Relaxed structures: ReAg2Cl6

The amount of Cd in ReAg2Cl6 was varied, by putting it in place of one Ag atom in cells of 36 and 18 atoms. In each cell the atoms and the lattice relaxed.

Cd substituting for Ag in ReAg2Cl6 (R-3), 12.5% Cd, spin-polarized, relaxed in rev-vdW-DF2 (VASP):
{"group": "R3", "cell": {"a": 13.002, "c": 16.793}, "sites": [["Ag", "3a", 0, 0, 0.2386], ["Ag", "9b", 0.002, 0.5022, 0.7382], ["Ag", "9b", 0.1677, 0.3367, 0.5911], ["Cd", "3a", 0, 0, 0.7145], ["Cl", "9b", 0.0042, 0.1938, 0.7549], ["Cl", "9b", 0.0044, 0.6986, 0.7547], ["Cl", "9b", 0.0238, 0.1602, 0.4199], ["Cl", "9b", 0.0314, 0.3586, 0.9158], ["Cl", "9b", 0.0323, 0.8599, 0.918], ["Cl", "9b", 0.1423, 0.6746, 0.9165], ["Cl", "9b", 0.1565, 0.134, 0.5853], ["Cl", "9b", 0.176, 0.034, 0.0863], ["Re", "3a", 0, 0, 0.4979], ["Re", "9b", 0.0015, 0.5017, 0.5024]]}

Cd substituting for Ag in ReAg2Cl6 (R-3), 25% Cd, spin-polarized, relaxed in rev-vdW-DF2 (VASP):
18
Lattice="3.2495 -5.6284 0 3.2495 5.6284 0 0 3.7523 11.2306" pbc="T T T"
Ag 3.25 1.876 1.237
Cl 2.525 -3.676 1.373
Cl 5.17 -1.604 1.373
Cl 2.053 -0.349 1.373
Re 3.25 -1.876 2.733
Cl 3.994 -0.058 4.089
Cl 1.202 2.198 4.089
Cl 4.552 3.488 4.089
Cd 3.25 5.628 4.733
Cl 1.89 0.255 6.926
Cl 5.333 1.51 6.926
Cl 2.525 3.864 6.926
Ag 3.25 -1.876 7.506
Re 3.25 5.628 8.37
Cl 4.458 4.099 9.709
Cl 1.321 5.347 9.709
Cl 3.97 7.439 9.709
Ag 3.25 1.876 10.207
